Crystal record: AlMo5RuIr (Pmm2)

This crystal was built from WMo5RuIr (Pmm2; itself made from Mo6RuIr by substitution) by replacing W by Al.

Structure relaxed by r2SCAN in our DFT code. Also run on that structure: the hybrid HSE06 (our DFT code). Relaxed separately: PBEsol (our DFT code) and the machine-learned potential MACE-MPA-0.

Computing times, on virtual CPUs of a shared AMD EPYC server
Method | k-points | One run
r2SCAN (our DFT code) | 8×8×8 | 2.5 min on 1 CPU
r2SCAN (GPAW) | 8×8×8 | not given
PBEsol (our DFT code) | 8×8×8 | 82 s on 1 CPU
r2SCAN-L (VASP) | 8×8×8 | not given
HSE06 (our DFT code) | 7×7×7 | 72 s on 6 CPUs
HISS (our DFT code) | 7×7×7 | 93 s on 6 CPUs
MACE-MPA-0 | n/a | under 1 s on 1 CPU
One run is the wall time to compute the 8-atom cell from scratch, at fixed geometry with those k-points, plus any analysis of its bands, orbitals and charges, which differs between methods.

HSE06 tends to make a metal's bands too wide and its moments too large, so a GGA is often nearer to measurement. The density of states is a broadened average over interpolated bands, and can be 20% or more from the value at the Fermi level itself.

The crystal is orthorhombic (Pmm2). Its primitive cell in extended XYZ format, in Å:
8
Lattice="4.9269 0 0 0 4.9259 0 0 0 4.9657" pbc="T T T"
Mo 2.463 1.237 4.958
Mo 3.714 0 2.509
Mo 0 2.463 1.224
Mo 2.463 3.689 4.958
Mo 1.213 0 2.509
Ru 0 0 4.897
Al 0 2.463 3.714
Ir 2.463 2.463 2.543

Property | r2SCAN | HSE06 | PBEsol | MACE-MPA-0
Formation energy (eV/atom) | −0.122 | n/a | −0.113 | −0.117
Volume per atom (Å³) | 15.06 | n/a | 14.83 | 15.05
Bulk modulus (GPa) | n/a | n/a | 275 | 256
Density of states at E_F (states/eV per atom) | 0.85 | 0.66 | 0.86 | n/a
Shear modulus (GPa) | n/a | n/a | 110 | 77
Debye temperature from elasticity (K) | n/a | n/a | 425 | 358
Highest phonon at Γ (cm⁻¹) | n/a | n/a | 494 | 370

It has no band gap in r2SCAN, and the states at the Fermi level are mainly Mo d. It has none in HSE06 or HISS either.

At 0 K, PBEsol finds an imaginary vibration in a supercell of 144 atoms, which may only come from too few k-points.